Relaxed structures: LaScO3

Hydrostatic pressure was applied to LaScO3. The atoms and the lattice relaxed at each pressure.

LaScO3 (P3m1), at 3 GPa, relaxed in PBEsol (VASP):
{"group": "P3m1", "cell": {"a": 3.663, "c": 5.698}, "sites": [["La", "1b", "1/3", "2/3", 0.7859], ["O", "1a", 0, 0, 0.6205], ["O", "1b", "1/3", "2/3", 0.3147], ["O", "1c", "2/3", "1/3", 0.0058], ["Sc", "1a", 0, 0, 0.2732]]}

LaScO3 (P3m1), at 3 GPa, relaxed in PBE (Quantum ESPRESSO):
{"group": "P3m1", "cell": {"a": 3.693, "c": 5.846}, "sites": [["La", "1b", "1/3", "2/3", 0.7884], ["O", "1a", 0, 0, 0.6185], ["O", "1b", "1/3", "2/3", 0.313], ["O", "1c", "2/3", "1/3", 0.0016], ["Sc", "1a", 0, 0, 0.2785]]}

LaScO3 (P3m1), at 6 GPa, relaxed in PBEsol (VASP):
{"group": "P3m1", "cell": {"a": 3.648, "c": 5.63}, "sites": [["La", "1b", "1/3", "2/3", 0.7853], ["O", "1a", 0, 0, 0.6209], ["O", "1b", "1/3", "2/3", 0.3149], ["O", "1c", "2/3", "1/3", 0.0085], ["Sc", "1a", 0, 0, 0.2704]]}

LaScO3 (P3m1), at 6 GPa, relaxed in PBE (Quantum ESPRESSO):
{"group": "P3m1", "cell": {"a": 3.677, "c": 5.761}, "sites": [["La", "1b", "1/3", "2/3", 0.7869], ["O", "1a", 0, 0, 0.619], ["O", "1b", "1/3", "2/3", 0.3139], ["O", "1c", "2/3", "1/3", 0.0054], ["Sc", "1a", 0, 0, 0.2748]]}

LaScO3 (P3m1), at 12 GPa, relaxed in PBEsol (VASP):
{"group": "P3m1", "cell": {"a": 3.621, "c": 5.515}, "sites": [["La", "1b", "1/3", "2/3", 0.7849], ["O", "1a", 0, 0, 0.6217], ["O", "1b", "1/3", "2/3", 0.3148], ["O", "1c", "2/3", "1/3", 0.0124], ["Sc", "1a", 0, 0, 0.2662]]}

LaScO3 (P3m1), at 12 GPa, relaxed in PBE (Quantum ESPRESSO):
{"group": "P3m1", "cell": {"a": 3.647, "c": 5.63}, "sites": [["La", "1b", "1/3", "2/3", 0.7856], ["O", "1a", 0, 0, 0.6198], ["O", "1b", "1/3", "2/3", 0.3146], ["O", "1c", "2/3", "1/3", 0.0104], ["Sc", "1a", 0, 0, 0.2696]]}
